Monoclinic SbGa3Al2N6 from first principles

SbGa3Al2N6 was modelled from InGa3Al2N6 (Cm; itself made from GaN by substitution) by replacing In by Sb.

Method
We optimised the atoms and lattice with plane-wave PBE in VASP, keeping the symmetry. We then ran the hybrid HSE06@PBE (GPAW) on the result. For comparison we relaxed it with the machine-learned potential PET-OMat-S.

Computing times, on virtual CPUs of a shared server
Method | k-points | One run
PBE (VASP) | 8×8×4 | not given
r2SCAN+D3(BJ) (VASP) | 8×8×4 | not given
HSE06@PBE (GPAW) | 5×5×2 | 7.3 min on 6 CPUs
PET-OMat-S | n/a | under 1 s on 1 CPU
One run is the wall time to compute the 12-atom cell from scratch, at fixed geometry with those k-points, plus any analysis of its bands, orbitals and charges, which differs between methods.

The HSE06@PBE k-mesh misses a band edge, which was reached by a step of 0.32 eV along the PBE bands.

Structure
data_SbGa3Al2N6
_symmetry_space_group_name_H-M 'Cm'
_symmetry_Int_Tables_number 8
_cell_length_a 11.959
_cell_length_b 3.208
_cell_length_c 8.044
_cell_angle_alpha 90
_cell_angle_beta 106.53
_cell_angle_gamma 90
loop_
_atom_site_label
_atom_site_fract_x
_atom_site_fract_y
_atom_site_fract_z
N1 0.2735 0 0.4047
N2 0.9744 0 0.3477
N3 0.931 0 0.7361
N4 0.6522 0 0.6213
N5 0.5892 0 0.1039
N6 0.3325 0 0.0341
Al1 0.3908 0 0.2853
Al2 0.7844 0 0.5415
Ga1 0.0563 0 0.5973
Ga2 0.4488 0 0.8923
Ga3 0.1092 0 0.2498
Sb1 0.7077 0 0.936

Stability
At 0 K, PET-OMat-S finds it unstable against strain.

Properties
Property | PBE | HSE06@PBE | PET-OMat-S
Band gap (eV) | 0.36 | 0.96 | n/a
Formation energy (eV/atom) | −0.449 | n/a | −0.499
Volume per atom (Å³) | 12.33 | n/a | 12.31
Harmonic-mean electron mass (m_e) | 0.899 | n/a | n/a

In PBE the gap is indirect; the valence edge is mainly N p; the conduction edge is mainly N p and Sb p.